Relaxed structures: Mg2Zn3S5

One point defect at a time was put into Mg2Zn3S5: Zn vacancy (site 2 of 3); Mg-on-Zn antisite (site 3 of 3). The perfect cell has 30 atoms. Its lattice was held, and the atoms relaxed.

Mg2Zn3S5 (Cm), relaxed in r2SCAN:
{"group": "Cm", "cell": {"a": 6.732, "b": 3.887, "c": 16.048, "beta": 98.04}, "sites": [["Mg", "2a", 0.134, 0, 0.4019], ["Mg", "2a", 0.4994, 0.5, 0.9986], ["S", "2a", 0.0824, 0, 0.2473], ["S", "2a", 0.1842, 0.5, 0.0528], ["S", "2a", 0.2166, 0, 0.6498], ["S", "2a", 0.448, 0.5, 0.844], ["S", "2a", 0.4855, 0, 0.4561], ["Zn", "2a", 0.0344, 0.5, 0.6031], ["Zn", "2a", 0.2332, 0.5, 0.1995], ["Zn", "2a", 0.2656, 0, 0.7967]]}

Mg2Zn3S5 (Cm), relaxed in PBEsol:
{"group": "Cm", "cell": {"a": 6.696, "b": 3.866, "c": 15.997, "beta": 98.02}, "sites": [["Mg", "2a", 0.134, 0, 0.4017], ["Mg", "2a", 0.4992, 0.5, 0.9981], ["S", "2a", 0.0823, 0, 0.2469], ["S", "2a", 0.1843, 0.5, 0.0534], ["S", "2a", 0.2166, 0, 0.6499], ["S", "2a", 0.4477, 0.5, 0.8432], ["S", "2a", 0.4858, 0, 0.4571], ["Zn", "2a", 0.0345, 0.5, 0.6036], ["Zn", "2a", 0.2332, 0.5, 0.1996], ["Zn", "2a", 0.2655, 0, 0.7964]]}

A neutral Zn vacancy (site 2 of 3) in Mg2Zn3S5 (Cm), 30-atom cell, spin-polarized, relaxed in r2SCAN:
29
Lattice="-5.8299 -3.3659 0 0 -6.7318 0 1.9433 1.122 15.8901" pbc="T T T"
Mg -3.884 -6.73 0.016
Mg 0.001 -6.729 0.015
Mg -1.94 -3.366 0.015
S -3.892 -6.735 2.488
S 0.001 -6.723 2.487
S -1.935 -3.369 2.487
Zn -3.89 -8.973 3.265
Zn -1.936 -5.606 3.263
Zn 0.001 -2.248 3.265
S -2.065 -5.68 5.566
S -3.775 -2.309 5.567
S 0 -2.115 5.567
Zn -3.891 -4.485 6.382
Zn -1.943 -1.127 6.382
S -0.002 -4.489 8.514
S -3.888 -4.489 8.687
S -1.945 -1.123 8.687
Mg -3.94 -8.946 9.466
Mg -1.892 -5.58 9.467
Mg -0.001 -2.305 9.466
S -3.892 -8.973 11.948
S -1.938 -5.607 11.947
S 0 -2.25 11.948
Zn -3.885 -6.731 12.699
Zn -1.944 -3.365 12.701
Zn 0 -0.001 12.701
S -3.883 -6.73 15.044
S -1.943 -3.364 15.047
S 0.002 -0.001 15.047

A neutral Zn vacancy (site 2 of 3) in Mg2Zn3S5 (Cm), 30-atom cell, spin-polarized, relaxed in PBEsol (doubtful):
29
Lattice="-5.799 -3.3481 0 0 -6.6961 0 1.933 1.116 15.8402" pbc="T T T"
Mg -3.865 -6.696 0.035
Mg -0.001 -6.695 0.034
Mg -1.932 -3.349 0.034
S -3.872 -6.7 2.506
S -0.001 -6.69 2.505
S -1.928 -3.352 2.505
Zn -3.869 -8.928 3.295
Zn -1.932 -5.579 3.295
Zn -0.001 -2.235 3.295
S -1.973 -5.603 5.581
S -3.831 -2.256 5.581
S -0.003 -2.189 5.581
Zn -3.869 -4.465 6.302
Zn -1.935 -1.118 6.302
S 0.003 -4.462 8.433
S -3.864 -4.463 8.617
S -1.931 -1.115 8.617
Mg -3.922 -8.894 9.422
Mg -1.872 -5.545 9.421
Mg 0.002 -2.298 9.422
S -3.869 -8.925 11.91
S -1.928 -5.577 11.908
S 0.001 -2.236 11.91
Zn -3.865 -6.695 12.655
Zn -1.933 -3.348 12.657
Zn 0 0 12.657
S -3.864 -6.695 14.987
S -1.934 -3.347 14.989
S 0 -0.002 14.989

A neutral Mg-on-Zn antisite (site 3 of 3) in Mg2Zn3S5 (Cm), 30-atom cell, relaxed in r2SCAN:
30
Lattice="-5.8299 -3.3659 0 0 -6.7318 0 1.9433 1.122 15.8901" pbc="T T T"
Mg -3.902 -6.741 0
S -3.947 -6.767 2.446
S -1.943 -3.295 2.443
S 0.061 -0.035 2.443
Mg -1.942 -5.609 3.228
Zn -3.886 -2.244 3.228
Zn 0 -2.244 3.228
S -1.943 -5.61 5.647
S -3.887 -2.244 5.568
S 0 -2.244 5.568
Zn -3.898 -4.482 6.332
Zn 0.011 -4.481 6.333
Zn -1.943 -1.135 6.332
S -3.895 -4.483 8.661
S 0.009 -4.483 8.663
S -1.943 -1.132 8.661
Mg -1.943 -5.61 9.493
Mg -3.886 -2.244 9.521
Mg 0 -2.243 9.521
S -1.945 -5.611 11.949
S -3.885 -2.245 11.966
S 0 -2.242 11.966
Zn -3.886 -6.731 12.71
Zn -0.003 -6.726 12.71
Zn -1.94 -3.371 12.71
S -3.897 -6.738 15.037
S -0.002 -6.718 15.037
S -1.933 -3.374 15.037
Mg -3.872 -2.253 15.886
Mg -0.001 -2.227 15.886

A neutral Mg-on-Zn antisite (site 3 of 3) in Mg2Zn3S5 (Cm), 30-atom cell, relaxed in PBEsol:
30
Lattice="-5.799 -3.3481 0 0 -6.6961 0 1.933 1.116 15.8402" pbc="T T T"
Mg -3.883 -6.706 0.007
Mg -5.783 -3.358 0.001
Mg -1.934 -3.329 0.001
S -3.935 -6.736 2.448
S -1.933 -3.268 2.444
S 0.07 -0.04 2.444
Mg -1.932 -5.579 3.224
Zn -3.866 -2.233 3.226
Zn -0.001 -2.232 3.226
S -1.933 -5.58 5.639
S -3.866 -2.232 5.55
S 0 -2.232 5.55
Zn -3.879 -4.457 6.307
Zn 0.013 -4.457 6.308
Zn -1.933 -1.13 6.307
S -3.876 -4.458 8.62
S 0.01 -4.458 8.622
S -1.933 -1.127 8.62
Mg -1.933 -5.58 9.463
Mg -3.865 -2.232 9.497
Mg 0 -2.231 9.497
S -1.935 -5.581 11.915
S -3.864 -2.233 11.937
S 0 -2.229 11.937
Zn -3.864 -6.695 12.667
Zn -0.004 -6.69 12.667
Zn -1.93 -3.354 12.667
S -3.878 -6.703 14.979
S -0.003 -6.681 14.978
S -1.921 -3.358 14.978
